Computed properties of CoAuTe4 (P21/c)

This crystal was built from CoCuTe4 (P21/c; itself made from NiS2 by substitution) by replacing Cu by Au.

The geometry is from PBEsol (VASP, 500 eV cutoff) under symmetry constraints. Single-point runs followed with r2SCAN (VASP). Values from the machine-learned potential PET-OMat-S follow a separate relaxation.

Computing times, on virtual CPUs of a shared server
Method | k-points | One run
PBEsol (VASP) | 5×5×5 | 1.8 min on 4 CPUs
r2SCAN (VASP) | 5×5×5 | 4.5 min on 6 CPUs
PET-OMat-S | n/a | under 1 s on 1 CPU
One run is the wall time to compute the 12-atom cell from scratch, at fixed geometry with those k-points, plus any analysis of its bands, orbitals and charges, which differs between methods.

The density of states is a broadened average over interpolated bands, and can be 20% or more from the value at the Fermi level itself. The properties listed below are for a state with no moment on Co.

Property | PBEsol | PET-OMat-S | r2SCAN
Formation energy (eV/atom) | −0.137 | −0.107 | n/a
Volume per atom (Å³) | 23.03 | 24.36 | n/a
Bulk modulus (GPa) | n/a | 64 | n/a
Density of states within 0.4 eV of E_F (states/eV per atom) | 0.51 | n/a | 0.46

It has no band gap in PBEsol, and the states at the Fermi level are mainly Co d and Te p. In Quantum ESPRESSO, PBEsol gives a formation energy of −0.094 eV/atom.

At 0 K, PET-OMat-S finds no imaginary vibration at the zone centre.

The crystal is monoclinic (P21/c). Its primitive cell in POSCAR format:
CoAuTe4
1.0
6.6358 0 -0.0107
0 6.4508 0
-0.2073 0 6.4563
Co Au Te
2 2 8
Direct
0 0.5 0
0 0 0.5
0.5 0.5 0.5
0.5 0 0
0.1071 0.6468 0.6485
0.3474 0.3847 0.1165
0.1071 0.8532 0.1485
0.3474 0.1153 0.6165
0.8929 0.3532 0.3515
0.6526 0.6153 0.8835
0.8929 0.1468 0.8515
0.6526 0.8847 0.3835